Relaxed structures: RhCu5Al6

In RhCu5Al6, every Rh atom was replaced by Ag, Ir or Pt. Each began in the structure of RhCu5Al6, and the atoms and the lattice relaxed within its symmetry.

RhCu5Al6 (Pmmm), relaxed in PBE (SIESTA) (doubtful: the k-mesh, or the interpolation on it, may be too coarse):
{"group": "Pmmm", "cell": {"a": 3.046, "b": 6.126, "c": 8.66}, "sites": [["Al", "2m", 0, 0.247, 0], ["Al", "4u", 0, 0.251, 0.3334], ["Cu", "1h", 0.5, 0.5, 0.5], ["Cu", "2s", 0.5, 0, 0.1656], ["Cu", "2t", 0.5, 0.5, 0.1631], ["Rh", "1d", 0.5, 0, 0.5]]}

AgCu5Al6 (Pmmm), relaxed in PBEsol (our DFT code) (doubtful: the k-mesh, or the interpolation on it, may be too coarse):
{"group": "Pmmm", "cell": {"a": 2.7, "b": 6.408, "c": 9.443}, "sites": [["Ag", "1d", 0.5, 0, 0.5], ["Al", "2m", 0, 0.2246, 0], ["Al", "4u", 0, 0.2757, 0.3211], ["Cu", "1h", 0.5, 0.5, 0.5], ["Cu", "2s", 0.5, 0, 0.1809], ["Cu", "2t", 0.5, 0.5, 0.14]]}

AgCu5Al6 (Pmmm), relaxed in PBE (SIESTA) (doubtful: the k-mesh, or the interpolation on it, may be too coarse):
{"group": "Pmmm", "cell": {"a": 2.727, "b": 6.508, "c": 9.601}, "sites": [["Ag", "1d", 0.5, 0, 0.5], ["Al", "2m", 0, 0.223, 0], ["Al", "4u", 0, 0.2775, 0.3206], ["Cu", "1h", 0.5, 0.5, 0.5], ["Cu", "2s", 0.5, 0, 0.1821], ["Cu", "2t", 0.5, 0.5, 0.1396]]}

IrCu5Al6 (Pmmm), relaxed in PBE (SIESTA) (doubtful: the k-mesh, or the interpolation on it, may be too coarse):
{"group": "Pmmm", "cell": {"a": 3.015, "b": 6.147, "c": 8.724}, "sites": [["Al", "2m", 0, 0.2422, 0], ["Al", "4u", 0, 0.255, 0.3328], ["Cu", "1h", 0.5, 0.5, 0.5], ["Cu", "2s", 0.5, 0, 0.1693], ["Cu", "2t", 0.5, 0.5, 0.1595], ["Ir", "1d", 0.5, 0, 0.5]]}

PtCu5Al6 (Pmmm), relaxed in PBEsol (our DFT code) (doubtful: the k-mesh, or the interpolation on it, may be too coarse):
{"group": "Pmmm", "cell": {"a": 3.159, "b": 5.982, "c": 8.378}, "sites": [["Al", "2m", 0, 0.2468, 0], ["Al", "4u", 0, 0.2557, 0.3297], ["Cu", "1h", 0.5, 0.5, 0.5], ["Cu", "2s", 0.5, 0, 0.1639], ["Cu", "2t", 0.5, 0.5, 0.1607], ["Pt", "1d", 0.5, 0, 0.5]]}

PtCu5Al6 (Pmmm), relaxed in PBE (SIESTA) (doubtful: the k-mesh, or the interpolation on it, may be too coarse):
{"group": "Pmmm", "cell": {"a": 3.243, "b": 6.028, "c": 8.439}, "sites": [["Al", "2m", 0, 0.2476, 0], ["Al", "4u", 0, 0.2548, 0.3298], ["Cu", "1h", 0.5, 0.5, 0.5], ["Cu", "2s", 0.5, 0, 0.1628], ["Cu", "2t", 0.5, 0.5, 0.1617], ["Pt", "1d", 0.5, 0, 0.5]]}
